Relaxed structures: SnSb2Te4

Biaxial strain was applied to a sheet of SnSb2Te4 in its plane. Positive strain is tensile. Only the atoms relaxed in the strained cells.

A sheet of SnSb2Te4, relaxed in r2SCAN (VASP):
7
Lattice="4.3454 0 0 -2.1727 3.7632 0 0 0 24.101" pbc="T T F"
Te 0 0 6.506
Sb 2.173 1.254 8.158
Te 0 2.509 10.149
Sn 0 0 12.051
Te 2.173 1.254 13.952
Sb 0 2.509 15.943
Te 0 0 17.595

A sheet of SnSb2Te4, relaxed in LDA (GPAW):
7
Lattice="4.2434 0 0 -2.1217 3.6749 0 0 0 24.101" pbc="T T F"
Te 0 0 6.588
Sb 2.122 1.225 8.235
Te 0 2.45 10.182
Sn 0 0 12.051
Te 2.122 1.225 13.919
Sb 0 2.45 15.866
Te 0 0 17.513

A sheet of SnSb2Te4, +0.75% biaxial strain in its plane, relaxed in r2SCAN (VASP):
7
Lattice="4.3779 0 0 -2.1889 3.7914 0 0 0 24.101" pbc="T T F"
Te 0 0 6.546
Sb 2.189 1.264 8.184
Te 0 2.528 10.162
Sn 0 0 12.051
Te 2.189 1.264 13.939
Sb 0 2.528 15.917
Te 0 0 17.555

A sheet of SnSb2Te4, +0.75% biaxial strain in its plane, relaxed in LDA (GPAW):
7
Lattice="4.2753 0 0 -2.1376 3.7025 0 0 0 24.101" pbc="T T F"
Te 0 0 6.629
Sb 2.138 1.234 8.262
Te 0 2.468 10.195
Sn 0 0 12.051
Te 2.138 1.234 13.906
Sb 0 2.468 15.839
Te 0 0 17.472

A sheet of SnSb2Te4, +1.5% biaxial strain in its plane, relaxed in r2SCAN (VASP):
7
Lattice="4.4105 0 0 -2.2052 3.8196 0 0 0 24.101" pbc="T T F"
Te 0 0 6.581
Sb 2.205 1.273 8.206
Te 0 2.546 10.172
Sn 0 0 12.051
Te 2.205 1.273 13.929
Sb 0 2.546 15.895
Te 0 0 17.52

A sheet of SnSb2Te4, +1.5% biaxial strain in its plane, relaxed in LDA (GPAW):
7
Lattice="4.3071 0 0 -2.1536 3.7301 0 0 0 24.101" pbc="T T F"
Te 0 0 6.67
Sb 2.154 1.243 8.288
Te 0 2.487 10.208
Sn 0 0 12.051
Te 2.154 1.243 13.893
Sb 0 2.487 15.813
Te 0 0 17.431

A sheet of SnSb2Te4, +3% biaxial strain in its plane, relaxed in r2SCAN (VASP):
7
Lattice="4.4756 0 0 -2.2378 3.876 0 0 0 24.101" pbc="T T F"
Te 0 0 6.661
Sb 2.238 1.292 8.258
Te 0 2.584 10.197
Sn 0 0 12.051
Te 2.238 1.292 13.904
Sb 0 2.584 15.843
Te 0 0 17.44

A sheet of SnSb2Te4, +3% biaxial strain in its plane, relaxed in LDA (GPAW):
7
Lattice="4.3708 0 0 -2.1854 3.7852 0 0 0 24.101" pbc="T T F"
Te 0 0 6.751
Sb 2.185 1.262 8.341
Te 0 2.523 10.233
Sn 0 0 12.051
Te 2.185 1.262 13.868
Sb 0 2.523 15.76
Te 0 0 17.35
